Crystal record: WSn2Se6 (C2/m)

This crystal was built from TiSn2Se6 (C2/m; itself made from SnSe2 by substitution) by replacing Ti by W.

rev-vdW-DF2: plane-wave DFT (VASP), gave the structure
LAK: meta-GGA DFT (VASP), at the rev-vdW-DF2 geometry

Computing times, on virtual CPUs of a shared server
Method | k-points | One run
rev-vdW-DF2 (VASP) | 9×9×4 | 3.5 min on 6 CPUs
LAK (VASP) | 9×9×4 | 4.7 min on 4 CPUs
One run is the wall time to compute the 9-atom cell from scratch, at fixed geometry with those k-points, plus any analysis of its bands, orbitals and charges, which differs between methods.

A machine-learned potential finds that this structure, once disturbed, distorts and gains at least 23 meV per atom. The density of states is a broadened average over interpolated bands, and can be 20% or more from the value at the Fermi level itself.

Method | Formation energy (eV/atom) | Volume per atom (Å³) | Density of states at E_F (states/eV per atom)
rev-vdW-DF2 | −0.281 | 24.65 | 0.52
LAK | n/a | n/a | 0.44

It has no band gap in rev-vdW-DF2, and the states at the Fermi level are mainly W d and Se p.

data_WSn2Se6
_symmetry_space_group_name_H-M 'C2/m'
_symmetry_Int_Tables_number 12
_cell_length_a 13.367
_cell_length_b 3.703
_cell_length_c 9.103
_cell_angle_alpha 90
_cell_angle_beta 99.96
_cell_angle_gamma 90
loop_
_atom_site_label
_atom_site_fract_x
_atom_site_fract_y
_atom_site_fract_z
W1 0 0 0.5
Se1 0.1312 0 0.046
Se2 0.5366 0 0.317
Se3 0.1841 0 0.6139
Sn1 0.3369 0 0.1595